Relaxed structures from a DFT study of interstitial Ar in HfO2 (Pca21)

They can include metastable forms and reference structures, such as a clean host or a free molecule. Learned potentials proposed many of the starting structures, and made any amorphous part.

A periodic cell (ArHf32O64, charge +2), relaxed in r2SCAN:
97
Lattice="10.4923 0 0 5.2462 -10.0601 0 5.2462 0 -10.1175" pbc="T T T"
Hf 10.653 -8.913 -10.102
Hf 13.296 -1.219 -10.109
O 11.897 -5.357 -9.011
O 14.574 -4.905 -8.994
O 14.545 -9.9 -8.893
O 19.769 -9.932 -8.859
O 17.159 -5.263 -8.911
O 9.3 -4.881 -8.899
O 6.682 -0.227 -8.873
O 11.898 -0.236 -8.877
O 8.601 -7.265 -8.364
O 13.852 -7.225 -8.389
O 8.618 -2.197 -8.362
O 11.207 -7.964 -8.292
O 16.468 -7.934 -8.335
O 5.94 -2.904 -8.318
O 11.262 -2.942 -8.331
O 13.83 -2.232 -8.283
Hf 13.037 -4.064 -7.936
Hf 18.201 -8.933 -7.653
Hf 10.316 -6.28 -7.662
Hf 7.681 -3.87 -7.675
Hf 10.338 -1.225 -7.651
Hf 13.002 -8.928 -7.643
Hf 15.602 -6.246 -7.64
Hf 5.116 -1.201 -7.603
O 11.702 -5.175 -6.485
O 14.409 -9.92 -6.359
O 9.219 -9.721 -6.354
O 6.424 -5.229 -6.374
O 8.965 -4.955 -6.418
O 14.302 -4.841 -6.443
O 6.547 -0.205 -6.353
O 11.813 -0.282 -6.317
O 12.478 -7.865 -5.857
O 9.791 -2.308 -5.94
O 7.195 -7.954 -5.83
O 15.063 -7.202 -5.811
O 7.187 -2.866 -5.812
O 9.854 -7.113 -5.735
Ar 12.615 -2.915 -5.737
O 4.556 -2.074 -5.745
Hf 10.391 -4.101 -5.225
Hf 15.93 -8.907 -5.09
Hf 10.797 -8.819 -5.122
Hf 7.966 -6.275 -5.077
Hf 13.319 -6.196 -5.098
Hf 5.46 -3.83 -5.112
Hf 8.072 -1.18 -5.075
Hf 2.993 -0.774 -4.946
O 6.648 -5.197 -3.863
O 11.888 -5.062 -3.913
O 14.541 -4.816 -3.872
O 10.914 -2.529 -3.927
O 14.549 -9.846 -3.829
O 9.384 -9.736 -3.77
O 9.218 -4.854 -3.839
O 6.698 -0.159 -3.834
O 11.979 -0.07 -3.771
O 5.983 -7.849 -3.313
O 11.282 -7.826 -3.319
O 13.829 -7.162 -3.293
O 5.949 -2.864 -3.275
O 3.317 -2.111 -3.289
O 8.572 -7.168 -3.243
O 8.516 -2.129 -3.19
Hf 12.974 -8.871 -2.553
Hf 5.107 -6.207 -2.59
Hf 10.365 -6.192 -2.581
Hf 7.69 -3.858 -2.551
Hf 7.718 -8.825 -2.467
Hf 13.098 -3.886 -2.513
O 11.261 -2.911 -2.532
Hf 5.127 -1.179 -2.529
Hf 10.27 -1.1 -2.46
O 6.5 -5.242 -1.353
O 9.1 -9.899 -1.288
O 14.327 -9.87 -1.273
O 11.802 -5.294 -1.339
O 3.906 -4.876 -1.305
O 9.15 -4.837 -1.349
O 1.217 -0.194 -1.257
O 6.484 -0.212 -1.296
O 4.567 -7.235 -0.772
O 9.818 -7.25 -0.823
O 4.584 -2.203 -0.778
O 7.156 -7.918 -0.707
O 12.43 -7.934 -0.732
O 7.205 -2.934 -0.683
O 2.054 -2.974 -0.594
O 9.803 -2.128 -0.618
Hf 8.104 -6.256 -0.126
Hf 10.734 -3.865 -0.1
Hf 10.684 -8.921 -0.038
Hf 13.313 -6.245 -0.045
Hf 5.422 -3.901 -0.047
Hf 2.817 -1.19 -0.02

A periodic cell (ArHf64O128), relaxed in r2SCAN:
193
Lattice="0 10.0601 10.1175 0 10.0601 -10.1175 -10.4923 10.0601 0" pbc="T T T"
O -3.83 14.886 -8.857
O -6.444 15.26 -8.871
O -1.18 10.244 -8.834
O -9.017 19.947 -8.749
O -1.918 12.919 -8.297
O -7.166 17.878 -8.262
Hf -0.174 8.87 -7.565
Hf -2.798 11.227 -7.576
Hf -5.412 13.907 -7.599
Hf -8.05 16.23 -7.587
O -1.469 10.233 -6.284
O -4.038 14.906 -6.333
O -6.66 15.275 -6.344
O -9.416 19.967 -6.187
O -0.729 7.867 -5.781
O -3.333 12.235 -5.787
O -5.946 12.916 -5.791
O -0.701 12.92 -5.784
O -8.595 17.272 -5.771
O -3.35 17.283 -5.812
O -5.98 17.951 -5.727
O -8.669 22.199 -5.31
Hf -5.084 11.222 -5.071
Hf -7.701 13.905 -5.082
Hf -2.456 13.917 -5.066
Hf -10.34 16.244 -5.069
Hf -5.073 16.26 -5.06
Hf -2.483 8.853 -5.048
Hf -7.715 18.943 -5.03
Hf -10.481 21.316 -4.874
O -1.192 5.183 -3.793
O -3.854 9.863 -3.804
O -6.469 10.253 -3.815
O -9.074 14.899 -3.827
O -3.824 14.91 -3.81
O -6.465 15.293 -3.836
O -1.219 15.271 -3.799
O -3.818 19.92 -3.788
O -6.46 20.312 -3.814
O -9.083 24.935 -3.814
O -1.28 10.188 -3.73
O -9.116 19.896 -3.733
O -4.525 12.227 -3.271
O -7.158 12.924 -3.3
O -1.903 12.874 -3.295
O -9.8 17.264 -3.271
O -4.537 17.265 -3.251
O -1.911 7.848 -3.247
O -1.906 17.948 -3.237
O -7.165 17.984 -3.25
O -7.197 22.994 -3.163
O -9.894 22.212 -3.039
Hf -8.05 11.243 -2.563
Hf -5.4 13.91 -2.581
Hf -8.063 16.317 -2.615
Hf -0.168 3.802 -2.531
Hf -2.794 6.185 -2.515
Hf -5.46 8.87 -2.54
Hf -0.166 8.871 -2.497
Hf -2.805 11.211 -2.533
Hf -0.174 13.931 -2.502
Hf -2.793 16.267 -2.526
Hf -5.405 18.952 -2.517
Hf -8.058 21.293 -2.514
O -6.647 15.379 -1.353
O -1.412 5.201 -1.265
O -4.025 9.83 -1.28
O -6.678 10.27 -1.28
O -4.036 14.908 -1.279
O -9.302 14.993 -1.346
O -1.41 15.279 -1.272
O -4.016 19.909 -1.259
O -6.654 20.297 -1.279
O -9.276 24.954 -1.272
O -1.414 10.249 -1.243
O -9.278 19.905 -1.23
O -8.72 12.427 -0.965
O -5.982 7.809 -0.81
O -5.938 12.966 -0.845
O -0.724 2.842 -0.705
O -3.314 7.184 -0.708
O -0.696 7.883 -0.716
O -3.311 12.233 -0.737
O -0.704 12.94 -0.677
O -3.321 17.246 -0.701
O -8.567 17.261 -0.74
O -5.925 17.945 -0.714
O -0.695 17.941 -0.715
O -8.546 22.262 -0.672
O -3.305 22.261 -0.685
O -5.926 22.967 -0.702
O -8.566 27.309 -0.713
Hf -7.762 14.116 -0.266
Hf -2.463 3.845 -0.002
Hf -5.078 6.18 -0.031
Hf -2.426 8.875 0.019
Hf -10.317 11.228 0.028
Hf -4.976 11.188 -0.042
Hf -2.452 13.931 0.003
Hf -5.059 16.247 0.02
Hf -10.333 16.282 -0.005
Hf -7.682 18.931 0
Hf -2.439 18.933 0.012
Hf -10.31 21.293 0.001
Hf -5.064 21.282 0.003
Hf -7.677 23.958 -0.004
Hf -10.303 26.321 0.001
Hf -7.66 8.846 0.074
Ar -7.233 11.935 0.913
O -6.094 9.826 1.066
O -9.069 14.862 1.183
O -6.476 15.065 1.214
O -1.215 5.227 1.256
O -3.663 9.961 1.253
O -1.125 10.224 1.28
O -3.82 14.908 1.268
O -1.205 15.276 1.259
O -9.039 19.908 1.279
O -3.813 19.917 1.269
O -6.435 20.276 1.257
O -9.077 24.946 1.25
O -4.514 7.193 1.769
O -1.892 7.868 1.812
O -4.655 12.236 1.847
O -9.792 12.261 1.849
O -1.943 12.921 1.804
O -9.769 17.229 1.797
O -4.546 17.236 1.814
O -7.138 17.869 1.79
O -1.914 17.948 1.814
O -9.79 22.283 1.817
O -4.541 22.275 1.814
O -7.156 22.969 1.81
O -9.796 27.316 1.813
Hf -0.199 3.893 2.523
Hf -2.795 6.192 2.515
Hf -0.139 8.861 2.534
Hf -0.172 13.903 2.519
Hf -8.032 16.203 2.524
Hf -2.784 16.253 2.524
Hf -5.416 18.93 2.536
Hf -8.036 21.287 2.521
Hf -5.356 8.81 2.583
Hf -2.755 11.246 2.565
Hf -5.411 13.918 2.693
Hf -8.293 11.353 2.999
O -7.371 13.202 2.996
O -6.704 10.276 3.735
O -1.423 5.216 3.787
O -4.029 9.878 3.801
O -1.408 10.226 3.793
O -9.298 14.921 3.769
O -3.995 14.903 3.806
O -1.409 15.273 3.791
O -6.56 15.444 3.811
O -9.279 19.918 3.795
O -4.055 19.933 3.785
O -6.668 20.306 3.772
O -9.297 24.955 3.779
O -0.705 7.871 4.348
O -0.715 12.901 4.311
O -8.575 17.26 4.313
O -3.338 17.258 4.318
O -8.575 22.283 4.315
O -3.294 12.217 4.363
O -5.924 18.001 4.374
O -5.73 13.058 4.711
Hf -7.627 13.915 5.022
Hf -7.698 18.937 5.047
Hf -10.323 21.281 5.034
Hf -2.434 8.875 5.065
Hf -5.028 11.233 5.124
Hf -2.44 13.918 5.072
Hf -10.307 16.255 5.072
Hf -5.067 16.288 5.08
O -1.198 10.237 6.329
O -3.827 14.898 6.325
O -6.471 15.289 6.323
O -9.083 19.913 6.332
O -7.175 17.934 6.837
O -9.799 22.29 6.773
O -1.916 12.905 6.88
O -9.782 17.249 6.877
O -4.53 17.268 6.876
O -4.521 12.168 6.965
Hf -0.148 8.884 7.606
Hf -2.771 11.216 7.618
Hf -5.434 13.886 7.563
Hf -8.03 16.241 7.585
O -4.043 14.877 8.843
O -6.656 15.245 8.838
O -1.388 10.243 8.877
O -9.272 19.971 8.896

A periodic cell (ArHf64O128, charge +2), relaxed in r2SCAN:
193
Lattice="0 10.0601 10.1175 0 10.0601 -10.1175 -10.4923 10.0601 0" pbc="T T T"
O -1.203 10.252 -8.853
O -6.432 15.222 -8.937
O -3.829 14.904 -8.85
O -9.085 19.916 -8.839
O -1.909 12.922 -8.308
O -7.15 17.89 -8.301
Hf -7.975 16.079 -7.894
Hf -0.169 8.87 -7.621
Hf -2.766 11.229 -7.575
Hf -5.392 13.894 -7.574
O -6.701 15.302 -6.394
O -1.363 10.206 -6.322
O -4.049 14.921 -6.32
O -9.203 19.87 -6.27
O -0.715 7.756 -5.922
O -3.322 12.243 -5.783
O -0.701 12.919 -5.768
O -5.951 12.951 -5.765
O -3.332 17.279 -5.759
O -8.552 22.279 -5.761
Ar -8.39 17.228 -5.718
O -5.965 18.05 -5.71
Hf -0.108 5.981 -5.159
Hf -5.067 11.239 -5.063
Hf -2.45 13.929 -5.051
Hf -5.044 16.311 -5.056
Hf -2.439 8.895 -5.034
Hf -7.694 13.926 -5.048
Hf -10.306 21.319 -5.035
Hf -7.53 19.36 -4.895
O -9.106 15.075 -3.858
O -10.056 17.626 -3.888
O -1.279 5.217 -3.768
O -3.834 9.887 -3.807
O -6.454 10.285 -3.785
O -1.212 10.281 -3.797
O -3.837 14.93 -3.803
O -6.449 15.319 -3.814
O -1.215 15.305 -3.8
O -3.815 19.963 -3.785
O -9.082 24.991 -3.82
O -9.018 20.077 -3.718
O -6.375 20.45 -3.72
O -4.546 12.246 -3.26
O -1.976 7.937 -3.166
O -1.939 12.945 -3.238
O -7.178 12.975 -3.245
O -4.548 17.279 -3.237
O -7.194 18.016 -3.244
O -1.921 17.976 -3.234
O -9.796 22.342 -3.23
O -7.177 23.038 -3.216
Hf -0.156 3.866 -2.487
Hf -2.826 6.232 -2.499
Hf -5.424 8.907 -2.524
Hf -8.027 11.252 -2.513
Hf -2.818 11.261 -2.526
Hf -5.393 13.925 -2.535
Hf -0.184 13.947 -2.536
Hf -2.787 16.284 -2.531
O -9.749 17.235 -2.502
Hf -5.389 18.949 -2.471
Hf -0.241 8.988 -2.415
Hf -7.909 16.249 -2.448
Hf -8.038 21.391 -2.427
O -1.389 5.246 -1.261
O -4.047 9.887 -1.265
O -6.661 10.253 -1.254
O -9.207 14.864 -1.278
O -4.017 14.907 -1.269
O -6.596 15.271 -1.252
O -1.412 15.299 -1.266
O -4.028 19.95 -1.255
O -9.273 24.973 -1.316
O -1.439 10.285 -1.247
O -9.297 19.952 -1.21
O -6.662 20.302 -1.239
O -5.949 22.947 -0.77
O -0.687 2.872 -0.714
O -3.326 7.2 -0.685
O -5.945 7.898 -0.711
O -8.563 12.217 -0.687
O -3.345 12.241 -0.716
O -5.954 12.913 -0.736
O -0.704 12.935 -0.708
O -3.325 17.277 -0.722
O -5.936 17.942 -0.721
O -0.688 17.961 -0.723
O -8.603 22.293 -0.669
O -3.318 22.303 -0.702
O -8.551 27.285 -0.674
O -0.714 7.962 -0.571
O -8.469 17.183 -0.539
Hf -7.656 23.946 -0.083
Hf -2.439 3.873 0.012
Hf -5.047 6.222 -0.018
Hf -7.693 8.879 0.007
Hf -2.471 8.89 0.037
Hf -10.31 11.233 0.009
Hf -5.09 11.239 0.013
Hf -7.688 13.912 0.015
Hf -2.452 13.921 -0.006
Hf -10.299 16.278 0.002
Hf -5.05 16.261 0.015
Hf -7.69 18.954 0.048
Hf -2.438 18.957 -0.003
Hf -10.351 21.304 0.045
Hf -5.058 21.296 0.019
Hf -10.343 26.32 -0.031
O -9.105 24.856 1.143
O -1.207 5.237 1.264
O -3.864 9.866 1.269
O -6.476 10.22 1.285
O -1.232 10.25 1.278
O -9.092 14.89 1.263
O -3.824 14.913 1.267
O -6.45 15.281 1.261
O -1.202 15.282 1.269
O -9.076 19.935 1.292
O -3.815 19.938 1.269
O -6.443 20.314 1.278
O -4.557 7.192 1.83
O -9.784 12.224 1.833
O -4.546 12.234 1.822
O -7.159 12.917 1.821
O -1.92 12.896 1.788
O -9.808 17.255 1.849
O -4.535 17.276 1.82
O -1.893 17.94 1.764
O -9.802 22.26 1.847
O -4.529 22.285 1.828
O -7.156 22.985 1.788
O -9.731 27.276 1.815
O -1.955 7.922 1.874
O -7.149 17.973 1.857
Hf -0.172 3.872 2.531
Hf -2.79 6.207 2.541
Hf -5.414 8.879 2.548
Hf -8.051 11.249 2.52
Hf -2.795 11.204 2.504
Hf -5.417 13.931 2.541
Hf -0.207 13.863 2.497
Hf -8.049 16.277 2.521
Hf -2.818 16.291 2.52
Hf -8.029 21.301 2.54
Hf -0.169 8.889 2.553
Hf -5.408 18.963 2.552
O -9.31 25.032 3.682
O -1.415 5.221 3.792
O -3.999 9.869 3.791
O -1.394 10.288 3.803
O -6.558 10.397 3.804
O -9.284 14.908 3.787
O -4.072 14.925 3.799
O -1.533 15.182 3.765
O -6.676 15.303 3.782
O -4.005 19.936 3.802
O -9.271 19.953 3.81
O -6.643 20.338 3.804
O -3.301 12.234 4.299
O -8.569 17.278 4.345
O -8.573 22.337 4.33
O -0.702 7.914 4.362
O -5.922 12.979 4.387
O -0.686 12.974 4.383
O -3.311 17.271 4.361
O -5.94 17.985 4.365
Hf -4.986 11.302 5.044
Hf -2.435 8.914 5.068
Hf -7.701 13.946 5.053
Hf -2.526 13.874 5.103
Hf -10.311 16.28 5.059
Hf -5.089 16.288 5.059
Hf -7.7 18.965 5.07
Hf -10.312 21.316 5.068
O -1.195 10.275 6.329
O -3.853 14.933 6.326
O -6.469 15.309 6.302
O -9.071 19.973 6.331
O -4.477 12.303 6.828
O -1.899 12.928 6.889
O -9.782 17.281 6.877
O -4.563 17.268 6.894
O -7.176 17.982 6.885
O -9.758 22.346 6.871
Hf -0.162 8.905 7.586
Hf -2.778 11.25 7.61
Hf -5.408 13.954 7.563
Hf -8.039 16.276 7.575
O -6.634 15.293 8.819
O -1.398 10.264 8.858
O -4.024 14.906 8.854
O -9.272 19.931 8.857

A periodic cell (ArHf64O128, charge +4), relaxed in r2SCAN:
193
Lattice="0 10.0601 10.1175 0 10.0601 -10.1175 -10.4923 10.0601 0" pbc="T T T"
O -9.374 18.77 -8.884
O -1.159 10.275 -8.79
O -3.811 14.834 -8.839
O -6.428 15.25 -8.822
O -7.017 17.928 -8.353
O -1.87 12.878 -8.336
Hf -2.827 11.25 -7.562
Hf -5.405 13.88 -7.554
Hf -7.939 16.23 -7.555
Hf -0.307 8.954 -7.394
O -9.315 20.164 -6.352
O -4.008 14.921 -6.303
O -6.646 15.272 -6.288
O -1.496 10.241 -6.248
O -3.55 17.444 -5.968
O -8.669 17.357 -5.903
O -3.364 12.247 -5.768
O -0.746 12.911 -5.8
O -0.75 7.891 -5.696
O -5.955 12.934 -5.737
O -6.099 17.819 -5.599
O -8.724 22.453 -5.316
Hf -2.457 13.919 -5.054
Hf -2.529 8.851 -4.992
Hf -5.106 11.234 -5.038
Hf -7.711 13.884 -5.022
Hf -5.071 16.163 -4.97
Hf -10.317 16.251 -5.038
Hf -7.78 18.944 -5.016
Hf -10.46 21.329 -4.934
O -1.216 5.225 -3.793
O -3.865 9.883 -3.788
O -6.474 10.246 -3.774
O -1.268 10.213 -3.757
O -9.09 14.91 -3.788
O -3.842 14.891 -3.768
O -6.477 15.268 -3.76
O -1.239 15.276 -3.784
O -9.138 19.937 -3.797
O -3.863 19.936 -3.802
O -6.503 20.328 -3.819
O -9.123 24.971 -3.764
O -1.912 12.878 -3.296
O -9.773 17.272 -3.276
O -1.921 17.947 -3.272
O -1.928 7.887 -3.197
O -4.558 12.21 -3.183
O -7.173 12.902 -3.228
O -4.536 17.264 -3.246
O -7.21 17.981 -3.206
O -7.172 23.021 -3.187
O -9.883 22.216 -3.065
Hf -5.398 8.893 -2.554
Hf -0.168 3.872 -2.539
Hf -2.795 6.188 -2.521
Hf -0.149 8.883 -2.525
Hf -8.045 11.229 -2.468
Hf -2.775 11.206 -2.55
Hf -5.434 13.914 -2.503
Hf -0.212 13.891 -2.502
Hf -8.051 16.281 -2.491
Hf -2.807 16.29 -2.502
Hf -5.443 18.959 -2.519
Hf -8.057 21.308 -2.503
O -1.411 5.206 -1.262
O -3.974 9.846 -1.272
O -1.375 10.256 -1.262
O -9.297 14.919 -1.257
O -6.667 15.285 -1.252
O -1.432 15.266 -1.265
O -9.262 19.912 -1.253
O -4.028 19.917 -1.267
O -6.65 20.32 -1.271
O -9.302 24.891 -1.264
O -6.606 10.171 -1.228
O -4.052 14.911 -1.245
O -5.94 7.727 -0.842
O -3.279 12.274 -0.771
O -0.73 17.895 -0.752
O -8.628 27.198 -0.783
O -0.715 2.865 -0.731
O -3.323 7.163 -0.723
O -0.672 7.872 -0.74
O -8.624 12.303 -0.732
O -6.003 12.918 -0.706
O -0.723 12.944 -0.663
O -8.574 17.255 -0.687
O -3.321 17.271 -0.695
O -5.961 17.962 -0.722
O -8.558 22.264 -0.668
O -3.332 22.286 -0.725
O -5.944 22.972 -0.668
Hf -7.607 8.556 -0.137
Hf -2.366 8.811 -0.075
Hf -4.927 11.363 -0.127
Hf -10.385 26.234 -0.09
Hf -2.46 3.847 -0.004
Hf -5.044 6.114 0
Hf -10.384 11.335 0.019
Hf -7.734 13.981 0.008
Hf -2.454 13.954 0.027
Hf -10.316 16.257 0.031
Hf -5.08 16.301 0.009
Hf -2.428 18.946 0.032
Hf -7.706 18.96 0.015
Hf -10.324 21.296 0.006
Hf -5.07 21.266 0.011
Hf -7.704 23.948 0.039
Ar -7.497 10.693 1.04
O -5.104 9.754 1.21
O -1.21 5.194 1.268
O -3.647 9.923 1.265
O -1.244 10.264 1.279
O -9.1 14.912 1.279
O -3.842 14.922 1.276
O -6.456 15.324 1.267
O -1.193 15.317 1.275
O -9.106 19.938 1.285
O -3.81 19.936 1.274
O -6.463 20.313 1.272
O -9.08 25.072 1.282
O -4.476 7.105 1.746
O -4.551 12.253 1.741
O -9.692 27.453 1.677
O -1.893 7.858 1.754
O -1.933 12.986 1.84
O -9.789 17.267 1.839
O -4.536 17.284 1.824
O -7.177 17.96 1.833
O -1.886 17.951 1.847
O -9.795 22.325 1.812
O -4.543 22.277 1.828
O -9.687 12.164 1.91
O -7.202 13.064 1.885
O -7.177 22.99 1.864
Hf -0.174 3.836 2.536
Hf -2.756 6.163 2.493
Hf -0.191 8.898 2.534
Hf -5.414 13.974 2.497
Hf -2.812 16.273 2.541
Hf -8.062 21.29 2.548
Hf -2.756 11.35 2.624
Hf -0.159 13.93 2.559
Hf -8.054 16.289 2.555
Hf -5.44 18.956 2.555
Hf -5.217 8.517 2.913
Hf -7.921 11.696 3.208
O -6.662 10.147 3.737
O -1.41 5.222 3.799
O -4.026 9.94 3.8
O -1.427 10.27 3.825
O -9.27 14.886 3.814
O -4.048 14.892 3.806
O -6.616 15.299 3.816
O -1.405 15.302 3.803
O -9.311 19.924 3.837
O -4.075 19.936 3.813
O -6.691 20.324 3.815
O -9.259 24.99 3.795
O -6.219 12.747 4.213
O -0.78 7.86 4.319
O -3.418 12.309 4.345
O -0.741 12.907 4.331
O -3.342 17.253 4.329
O -8.591 17.247 4.38
O -5.974 17.965 4.369
O -8.603 22.298 4.352
Hf -2.438 8.908 5.081
Hf -5.075 11.219 5.094
Hf -2.453 13.955 5.086
Hf -10.352 16.274 5.076
Hf -5.061 16.291 5.061
Hf -7.719 18.955 5.092
Hf -10.324 21.302 5.103
Hf -7.68 14.099 5.178
O -3.849 14.901 6.334
O -1.225 10.243 6.353
O -6.449 15.308 6.358
O -9.089 19.932 6.4
O -4.508 17.286 6.83
O -4.558 12.23 6.858
O -1.92 12.916 6.872
O -9.802 17.267 6.88
O -7.183 17.952 6.907
O -9.785 22.294 6.887
Hf -0.168 8.89 7.638
Hf -2.801 11.23 7.608
Hf -5.424 13.887 7.646
Hf -8.042 16.235 7.572
O -1.403 10.263 8.894
O -4.022 14.868 8.859
O -6.684 15.231 8.873
O -9.267 19.941 9.008

A periodic cell (ArHf64O128, charge -2), relaxed in r2SCAN:
193
Lattice="0 10.0601 10.1175 0 10.0601 -10.1175 -10.4923 10.0601 0" pbc="T T T"
O -1.193 10.275 -8.863
O -6.441 15.277 -8.857
O -3.824 14.874 -8.834
O -9.065 19.974 -8.775
O -7.184 17.898 -8.257
O -1.889 12.889 -8.21
Hf -0.174 8.902 -7.578
Hf -2.809 11.2 -7.576
Hf -5.413 13.914 -7.595
Hf -8.051 16.247 -7.571
O -1.453 10.222 -6.316
O -4.055 14.912 -6.313
O -6.663 15.271 -6.339
O -9.319 19.829 -6.199
O -0.734 7.864 -5.788
O -3.312 12.228 -5.758
O -5.943 12.919 -5.788
O -3.344 17.28 -5.789
O -8.568 17.235 -5.737
O -5.982 17.945 -5.74
O -0.72 13.046 -5.455
Hf -5.079 11.23 -5.069
Hf -7.703 13.918 -5.077
Hf -10.331 16.263 -5.065
Hf -5.085 16.276 -5.051
Hf -7.706 18.986 -5.062
Hf -2.464 8.879 -5.043
Hf -2.512 13.946 -4.998
Hf -10.36 21.333 -4.963
O -8.421 22.035 -5.045
O -1.201 5.196 -3.793
O -3.865 9.866 -3.806
O -1.285 10.24 -3.771
O -6.472 10.255 -3.823
O -9.079 14.899 -3.817
O -3.864 14.942 -3.774
O -6.476 15.303 -3.824
O -1.256 15.33 -3.759
O -3.832 19.94 -3.793
O -6.464 20.316 -3.796
O -9.103 24.937 -3.799
O -9.137 19.856 -3.725
O -4.537 12.236 -3.275
O -7.152 12.923 -3.316
O -9.823 17.26 -3.26
O -1.918 7.874 -3.242
O -4.542 17.289 -3.246
O -7.164 17.987 -3.242
O -1.925 17.975 -3.221
O -1.996 12.975 -3.138
O -9.92 22.227 -2.995
O -7.183 23.065 -3.049
Hf -8.045 11.24 -2.588
Hf -5.418 13.915 -2.565
Hf -8.08 16.341 -2.597
Hf -8.084 21.325 -2.573
Hf -0.173 3.817 -2.542
Hf -2.789 6.2 -2.505
Hf -5.459 8.879 -2.536
Hf -0.17 8.903 -2.513
Hf -2.794 11.223 -2.538
Hf -0.204 13.938 -2.499
Hf -2.806 16.29 -2.504
Hf -5.423 18.966 -2.509
O -1.418 5.209 -1.26
O -4.022 9.845 -1.285
O -6.68 10.274 -1.292
O -1.41 10.263 -1.253
O -4.051 14.921 -1.26
O -9.328 14.992 -1.33
O -6.674 15.369 -1.329
O -4.023 19.925 -1.259
O -6.664 20.324 -1.283
O -9.283 24.968 -1.266
O -1.419 15.307 -1.243
O -9.277 19.93 -1.239
O -8.689 12.421 -1.024
O -0.756 2.831 -0.775
O -5.982 7.82 -0.805
O -5.927 12.955 -0.846
O -8.576 17.289 -0.754
O -3.314 7.203 -0.703
O -0.691 7.892 -0.706
O -3.303 12.231 -0.707
O -3.332 17.262 -0.686
O -5.928 17.952 -0.703
O -0.694 17.954 -0.712
O -8.534 22.272 -0.657
O -3.295 22.269 -0.654
O -8.565 27.32 -0.703
O -0.691 12.972 -0.635
O -5.899 23.007 -0.648
Hf -7.802 14.105 -0.24
Hf -2.416 3.863 0.039
Hf -5.071 6.2 -0.009
Hf -2.413 8.884 0.021
Hf -10.299 11.25 -0.028
Hf -4.975 11.201 -0.042
Hf -2.455 13.942 0.006
Hf -5.074 16.243 0.044
Hf -7.694 18.949 -0.017
Hf -2.44 18.951 0.001
Hf -10.297 21.313 -0.009
Hf -5.067 21.298 0.004
Hf -7.676 23.97 -0.008
Hf -10.303 26.331 0.009
Hf -7.665 8.864 0.074
Hf -10.346 16.269 0.051
O -6.081 9.818 1.041
Ar -7.205 11.95 0.957
O -8.986 14.988 1.165
O -6.435 15.032 1.231
O -1.207 5.2 1.276
O -3.655 9.978 1.251
O -1.119 10.235 1.272
O -3.796 14.93 1.277
O -1.196 15.291 1.273
O -9.037 19.923 1.274
O -3.831 19.905 1.266
O -6.44 20.288 1.257
O -9.071 24.958 1.257
O -9.676 12.431 1.504
O -4.511 7.197 1.787
O -1.895 7.871 1.817
O -1.948 12.936 1.815
O -4.554 17.238 1.833
O -9.772 17.266 1.82
O -7.137 17.872 1.785
O -1.917 17.963 1.806
O -9.791 22.289 1.827
O -4.542 22.269 1.837
O -7.16 22.984 1.821
O -9.8 27.325 1.826
O -4.656 12.247 1.866
Hf -2.76 6.167 2.529
Hf -0.146 8.877 2.534
Hf -0.173 13.914 2.518
Hf -8.038 16.214 2.548
Hf -2.777 16.271 2.532
Hf -5.427 18.936 2.531
Hf -8.035 21.298 2.518
Hf -5.369 8.834 2.589
Hf -2.76 11.261 2.565
Hf -5.438 13.914 2.729
Hf -0.159 3.63 2.763
Hf -8.455 11.416 2.975
O -7.442 13.213 3.056
O -1.445 5.207 3.831
O -4.015 9.872 3.799
O -1.412 10.237 3.786
O -6.667 10.287 3.753
O -9.302 14.925 3.8
O -4 14.91 3.809
O -1.413 15.276 3.795
O -6.56 15.45 3.824
O -9.28 19.929 3.787
O -4.053 19.935 3.785
O -6.671 20.31 3.769
O -9.302 24.95 3.783
O -0.724 12.906 4.305
O -8.593 17.269 4.334
O -3.338 17.269 4.334
O -8.572 22.289 4.319
O -0.712 7.884 4.358
O -3.31 12.221 4.364
O -5.931 18.006 4.376
O -5.725 13.076 4.734
Hf -7.704 18.938 5.046
Hf -10.329 21.289 5.026
Hf -2.446 8.884 5.066
Hf -5.065 11.219 5.101
Hf -7.637 13.881 5.076
Hf -2.449 13.923 5.066
Hf -10.337 16.247 5.073
Hf -5.069 16.294 5.084
O -1.205 10.25 6.315
O -3.825 14.91 6.335
O -6.475 15.303 6.333
O -9.094 19.917 6.313
O -7.183 17.944 6.843
O -9.807 22.298 6.756
O -1.928 12.913 6.857
O -9.791 17.252 6.886
O -4.536 17.27 6.889
O -4.54 12.178 6.987
Hf -0.16 8.891 7.593
Hf -2.786 11.236 7.616
Hf -5.415 13.91 7.592
Hf -8.038 16.243 7.59
O -1.403 10.234 8.843
O -4.023 14.896 8.869
O -6.649 15.273 8.854
O -9.261 19.964 8.864
